Relaxed structures: TiVGe

Films of TiVGe with (100) faces were cut to different thicknesses. Each has the bulk's composition, and bare surfaces. Indices refer to the conventional cell of the ordered crystal (Pnma). The in-plane lattice was held at the bulk's, and all atoms relaxed.

The (100) surface of TiVGe (Pnma), 6.6 Å film, spin-polarized, relaxed in r2SCAN (VASP):
12
Lattice="3.3787 0 0 0 8.0212 0 0 0 18.8346" pbc="T T F"
Ti 0.845 6.714 6.756
V 0.845 3.544 6.872
Ge 0.845 1.132 7.597
Ge 2.534 5.067 7.802
V 2.534 7.488 8.619
Ti 2.534 2.658 9.052
Ti 0.845 5.363 9.783
V 0.845 0.533 10.215
Ge 0.845 2.954 11.032
Ge 2.534 6.89 11.238
V 2.534 4.477 11.963
Ti 2.534 1.308 12.079

The (100) surface of TiVGe (Pnma), 6.6 Å film, spin-polarized, relaxed in PBEsol (VASP):
12
Lattice="3.335 0 0 0 7.9838 0 0 0 18.8346" pbc="T T F"
Ti 0.834 6.685 6.805
V 0.834 3.492 7.032
Ge 0.834 1.123 7.57
Ge 2.501 5.059 7.8
V 2.501 7.446 8.651
Ti 2.501 2.67 9.037
Ti 0.834 5.313 9.798
V 0.834 0.538 10.184
Ge 0.834 2.925 11.035
Ge 2.501 6.86 11.264
V 2.501 4.492 11.803
Ti 2.501 1.299 12.029

The (100) surface of TiVGe (Pnma), 9.9 Å film, relaxed in r2SCAN (VASP):
18
Lattice="3.3787 0 0 0 8.0212 0 0 0 22.1304" pbc="T T F"
Ti 0.845 6.708 6.79
V 0.845 3.487 7.093
Ge 0.845 1.138 7.529
Ge 2.534 5.081 7.801
V 2.534 7.504 8.596
Ti 2.534 2.701 9.03
Ti 0.845 5.358 9.82
V 0.845 0.508 10.185
Ge 0.845 2.919 11.029
Ge 2.534 6.929 11.102
V 2.534 4.519 11.945
Ti 2.534 1.347 12.31
Ti 0.845 6.711 13.1
V 0.845 3.493 13.534
Ge 0.845 1.071 14.329
Ge 2.534 5.149 14.602
V 2.534 7.498 15.037
Ti 2.534 2.697 15.341

The (100) surface of TiVGe (Pnma), 9.9 Å film, relaxed in PBEsol (VASP):
18
Lattice="3.335 0 0 0 7.9838 0 0 0 22.1304" pbc="T T F"
Ti 0.834 6.66 6.807
V 0.834 3.477 7.116
Ge 0.834 1.128 7.522
Ge 2.501 5.059 7.852
V 2.501 7.467 8.608
Ti 2.501 2.682 9.033
Ti 0.834 5.337 9.839
V 0.834 0.516 10.179
Ge 0.834 2.912 11.022
Ge 2.501 6.904 11.108
V 2.501 4.508 11.951
Ti 2.501 1.345 12.292
Ti 0.834 6.674 13.097
V 0.834 3.476 13.523
Ge 0.834 1.067 14.278
Ge 2.501 5.12 14.609
V 2.501 7.469 15.015
Ti 2.501 2.668 15.323

The (100) surface of TiVGe (Pnma), 13.2 Å film, relaxed in r2SCAN (VASP):
24
Lattice="3.3787 0 0 0 8.0212 0 0 0 25.4262" pbc="T T F"
Ti 0.845 6.682 6.782
V 0.845 3.463 7.085
Ge 0.845 1.111 7.515
Ge 2.534 5.052 7.789
V 2.534 7.477 8.589
Ti 2.534 2.671 9.023
Ti 0.845 5.339 9.807
V 0.845 0.483 10.17
Ge 0.845 2.875 11.03
Ge 2.534 6.914 11.106
V 2.534 4.491 11.893
Ti 2.534 1.319 12.332
Ti 0.845 6.702 13.094
V 0.845 3.531 13.533
Ge 0.845 1.107 14.32
Ge 2.534 5.146 14.396
V 2.534 7.538 15.256
Ti 2.534 2.682 15.619
Ti 0.845 5.351 16.403
V 0.845 0.544 16.837
Ge 0.845 2.97 17.637
Ge 2.534 6.91 17.911
V 2.534 4.559 18.341
Ti 2.534 1.339 18.644

The (100) surface of TiVGe (Pnma), 13.2 Å film, relaxed in PBEsol (VASP):
24
Lattice="3.335 0 0 0 7.9838 0 0 0 25.4262" pbc="T T F"
Ti 0.834 6.636 6.809
V 0.834 3.453 7.112
Ge 0.834 1.104 7.521
Ge 2.501 5.03 7.85
V 2.501 7.441 8.609
Ti 2.501 2.653 9.037
Ti 0.834 5.312 9.836
V 0.834 0.488 10.175
Ge 0.834 2.862 11.033
Ge 2.501 6.887 11.117
V 2.501 4.476 11.903
Ti 2.501 1.314 12.329
Ti 0.834 6.67 13.097
V 0.834 3.508 13.523
Ge 0.834 1.097 14.309
Ge 2.501 5.122 14.393
V 2.501 7.496 15.252
Ti 2.501 2.672 15.59
Ti 0.834 5.331 16.39
V 0.834 0.543 16.817
Ge 0.834 2.954 17.576
Ge 2.501 6.88 17.905
V 2.501 4.531 18.314
Ti 2.501 1.348 18.617
